Computed properties of Pt2NiAg3 (C2/m)

Pt2NiAg3 was derived from Pt2NiCu3 (C2/m; itself made from PtCu by substitution) by replacing Cu by Ag.

We optimised the atoms and lattice with plane-wave r2SCAN in our DFT code, keeping the symmetry. For comparison we relaxed it with the hybrid HSE06 (our DFT code), PBEsol (our DFT code) and the machine-learned potential PET-OMat-S.

Computing times, on virtual CPUs of a shared AMD EPYC server
Method | k-points | One run
r2SCAN (our DFT code) | 14×14×6 | 3.4 min on 1 CPU
PBEsol (our DFT code) | 14×14×6 | 2.1 min on 1 CPU
TASK (VASP) | 14×14×6 | not given
r2SCAN+rVV10 (our DFT code) | 14×14×6 | 57 s on 2 CPUs
HSE06 (our DFT code) | 11×11×5 | 65 s on 8 CPUs
PET-OMat-S | n/a | under 1 s on 1 CPU
PBEsol+DMFT (w2dynamics) | 14×14×14 | not given
One run is the wall time to compute the 6-atom cell from scratch, at fixed geometry with those k-points, plus any analysis of its bands, orbitals and charges, which differs between methods. DMFT's k-points and times are for primitive cells, which can have fewer atoms, and one run covers its bands and all the iterations of its loop.

The properties listed below are for a state with no moment on Ni. HSE06 tends to make a metal's bands too wide and its moments too large, so a GGA is often nearer to measurement. The density of states is a broadened average over interpolated bands, and can be 20% or more from the value at the Fermi level itself.

data_Pt2NiAg3
_symmetry_space_group_name_H-M 'C2/m'
_symmetry_Int_Tables_number 12
_cell_length_a 9.522
_cell_length_b 2.779
_cell_length_c 7.688
_cell_angle_alpha 90
_cell_angle_beta 115.64
_cell_angle_gamma 90
loop_
_atom_site_label
_atom_site_fract_x
_atom_site_fract_y
_atom_site_fract_z
Ni1 0 0.5 0.5
Ag1 0.1602 0 0.3397
Ag2 0 0.5 0
Pt1 0.1653 0 0.821

Property | r2SCAN | HSE06 | PBEsol | PET-OMat-S
Formation energy (eV/atom) | 0.037 | 0.053 | 0.045 | 0.028
Volume per atom (Å³) | 15.28 | 15.39 | 14.91 | 15.65
Bulk modulus (GPa) | 170 | n/a | 186 | 150
Density of states at E_F (states/eV per atom) | 0.56 | 0.39 | 0.62 | n/a
Shear modulus (GPa) | 52 | n/a | 59 | 50
Debye temperature from elasticity (K) | 261 | n/a | 276 | 257
Highest phonon at Γ (cm⁻¹) | n/a | n/a | 211 | 197

It has no band gap in r2SCAN, and the states at the Fermi level are mainly Ni d and Pt d. It has none in HSE06 either. Dynamical mean-field theory (PBEsol+DMFT in w2dynamics; U = 8.5 eV and J = 0.93 eV on Ni d) describes the paramagnet at 600 K. Such results depend on U and J. The paramagnet is a Fermi liquid. It has a mass enhancement of 2.0 and no large unscreened d moment.

At 0 K, PBEsol finds no imaginary vibration at the zone centre. In r2SCAN it is unstable against its elements.